Relaxed structures: LiCaSn

Films of LiCaSn with (11-20) faces were cut to different thicknesses. Each has the bulk's composition, and bare surfaces. The in-plane lattice was held at the bulk's, and all atoms relaxed.

LiCaSn (P-6m2), relaxed in r2SCAN (VASP):
{"group": "P-6m2", "cell": {"a": 4.899, "c": 10.832}, "sites": [["Ca", "1e", "2/3", "1/3", 0], ["Ca", "2i", "2/3", "1/3", 0.3334], ["Li", "1d", "1/3", "2/3", 0.5], ["Li", "2g", 0, 0, 0.1988], ["Sn", "1b", 0, 0, 0.5], ["Sn", "2h", "1/3", "2/3", 0.1453]]}

LiCaSn (P-6m2), relaxed in PBEsol (Quantum ESPRESSO):
{"group": "P-6m2", "cell": {"a": 4.86, "c": 10.633}, "sites": [["Ca", "1e", "2/3", "1/3", 0], ["Ca", "2i", "2/3", "1/3", 0.3331], ["Li", "1d", "1/3", "2/3", 0.5], ["Li", "2g", 0, 0, 0.1968], ["Sn", "1b", 0, 0, 0.5], ["Sn", "2h", "1/3", "2/3", 0.1481]]}

The (11-20) surface of LiCaSn (P-6m2), 4.9 Å film, relaxed in r2SCAN (VASP):
18
Lattice="10.8341 0 0 0 8.4851 0 0 0 15.4312" pbc="T T F"
Li 0.395 3.901 6.069
Li 6.202 3.901 6.069
Li 3.298 1.86 6.259
Ca 8.716 7.109 6.379
Sn 3.298 4.58 6.614
Ca 1.482 7.181 6.719
Ca 5.115 7.181 6.719
Sn 7.177 1.235 6.909
Sn 10.254 1.235 6.909
Sn 7.177 5.478 8.523
Sn 10.254 5.478 8.523
Ca 1.482 2.939 8.712
Ca 5.115 2.939 8.712
Sn 3.298 0.337 8.817
Ca 8.716 2.866 9.053
Li 3.298 6.103 9.172
Li 0.395 8.143 9.362
Li 6.202 8.143 9.362

The (11-20) surface of LiCaSn (P-6m2), 4.9 Å film, relaxed in PBEsol (Quantum ESPRESSO):
18
Lattice="10.6325 0 0 0 8.4177 0 0 0 15.4312" pbc="T T F"
Li 0.359 3.874 6.098
Li 6.115 3.874 6.098
Li 3.237 1.832 6.263
Ca 8.553 7.058 6.394
Sn 3.237 4.543 6.642
Ca 1.458 7.125 6.704
Ca 5.016 7.125 6.704
Sn 7.015 1.224 6.919
Sn 10.092 1.224 6.919
Sn 7.015 5.433 8.513
Sn 10.092 5.433 8.513
Ca 1.458 2.916 8.728
Ca 5.016 2.916 8.728
Sn 3.237 0.334 8.789
Ca 8.553 2.849 9.038
Li 3.237 6.041 9.169
Li 0.359 8.083 9.333
Li 6.115 8.083 9.333

The (11-20) surface of LiCaSn (P-6m2), 7.3 Å film, relaxed in r2SCAN (VASP):
27
Lattice="10.8341 0 0 0 8.4851 0 0 0 17.8623" pbc="T T F"
Li 0.64 3.776 6.043
Li 5.957 3.776 6.043
Li 3.298 1.87 6.398
Sn 3.298 4.585 6.433
Sn 7.245 1.273 6.499
Sn 10.186 1.273 6.499
Ca 8.716 6.954 6.451
Ca 1.467 7.177 6.807
Ca 5.13 7.177 6.807
Sn 3.298 0.242 8.931
Ca 1.458 2.94 8.931
Ca 5.139 2.94 8.931
Ca 8.716 2.938 8.931
Sn 7.132 5.655 8.931
Sn 10.299 5.655 8.931
Li 3.298 5.75 8.931
Li 7.052 8.476 8.931
Li 10.379 8.476 8.931
Ca 1.467 7.177 11.055
Ca 5.13 7.177 11.055
Sn 7.245 1.273 11.363
Sn 10.186 1.273 11.363
Sn 3.298 4.585 11.429
Ca 8.716 6.954 11.412
Li 3.298 1.87 11.464
Li 0.64 3.776 11.819
Li 5.957 3.776 11.819

The (11-20) surface of LiCaSn (P-6m2), 7.3 Å film, relaxed in PBEsol (Quantum ESPRESSO):
27
Lattice="10.6325 0 0 0 8.4177 0 0 0 17.8623" pbc="T T F"
Li 0.486 3.861 6.186
Li 5.989 3.861 6.186
Li 3.237 1.844 6.347
Sn 7.086 1.256 6.538
Sn 10.021 1.256 6.538
Sn 3.237 4.54 6.457
Ca 8.553 6.878 6.485
Ca 1.448 7.124 6.786
Ca 5.026 7.124 6.786
Sn 3.237 0.209 8.931
Ca 1.443 2.857 8.931
Ca 5.031 2.857 8.931
Ca 8.553 2.897 8.931
Sn 6.941 5.564 8.931
Sn 10.166 5.564 8.931
Li 3.237 5.693 8.931
Li 6.925 8.359 8.931
Li 10.182 8.359 8.931
Ca 1.448 7.124 11.076
Ca 5.026 7.124 11.076
Sn 7.086 1.256 11.325
Sn 10.021 1.256 11.325
Sn 3.237 4.54 11.405
Ca 8.553 6.878 11.378
Li 3.237 1.844 11.516
Li 0.486 3.861 11.676
Li 5.989 3.861 11.676

The (11-20) surface of LiCaSn (P-6m2), 9.7 Å film, relaxed in r2SCAN (VASP):
36
Lattice="10.8341 0 0 0 8.4851 0 0 0 20.2935" pbc="T T F"
Li 0.566 3.815 6.145
Li 6.031 3.815 6.145
Li 3.298 1.785 6.386
Ca 8.716 6.98 6.416
Sn 7.221 1.219 6.48
Sn 10.21 1.219 6.48
Sn 3.298 4.511 6.536
Ca 1.476 7.134 6.768
Ca 5.121 7.134 6.768
Sn 3.298 0.16 8.845
Ca 8.716 2.887 8.755
Ca 1.485 2.913 8.947
Ca 5.112 2.913 8.947
Sn 7.171 5.685 8.865
Sn 10.26 5.685 8.865
Li 3.298 5.774 9.041
Li 6.854 0.004 9.05
Li 10.577 0.004 9.05
Li 6.854 4.247 11.243
Li 10.577 4.247 11.243
Li 3.298 1.532 11.253
Ca 1.485 7.155 11.346
Ca 5.112 7.155 11.346
Sn 7.171 1.443 11.428
Sn 10.26 1.443 11.428
Sn 3.298 4.403 11.449
Ca 8.716 7.129 11.538
Ca 1.476 2.891 13.526
Ca 5.121 2.891 13.526
Sn 3.298 0.269 13.758
Sn 7.221 5.462 13.813
Sn 10.21 5.462 13.813
Ca 8.716 2.738 13.877
Li 3.298 6.027 13.907
Li 0.566 8.057 14.149
Li 6.031 8.057 14.149

The (11-20) surface of LiCaSn (P-6m2), 9.7 Å film, relaxed in PBEsol (Quantum ESPRESSO):
36
Lattice="10.6325 0 0 0 8.4177 0 0 0 20.2935" pbc="T T F"
Li 0.404 3.895 6.293
Li 6.071 3.895 6.293
Li 3.237 1.753 6.374
Ca 8.553 6.967 6.483
Sn 7.05 1.237 6.569
Sn 10.056 1.237 6.569
Sn 3.237 4.467 6.565
Ca 1.455 7.079 6.722
Ca 5.019 7.079 6.722
Sn 3.237 0.125 8.843
Sn 6.983 5.594 8.82
Sn 10.124 5.594 8.82
Ca 8.553 2.811 8.884
Ca 1.468 2.853 8.927
Ca 5.007 2.853 8.927
Li 3.237 5.707 9.051
Li 6.581 8.41 9.06
Li 10.525 8.41 9.06
Li 3.237 1.498 11.243
Li 6.581 4.201 11.233
Li 10.525 4.201 11.233
Ca 8.553 7.02 11.409
Ca 1.468 7.062 11.366
Ca 5.007 7.062 11.366
Sn 6.983 1.385 11.473
Sn 10.124 1.385 11.473
Sn 3.237 4.334 11.45
Ca 1.455 2.87 13.571
Ca 5.019 2.87 13.571
Sn 3.237 0.258 13.729
Sn 7.05 5.446 13.725
Sn 10.056 5.446 13.725
Ca 8.553 2.758 13.81
Li 3.237 5.962 13.92
Li 0.404 8.104 14
Li 6.071 8.104 14
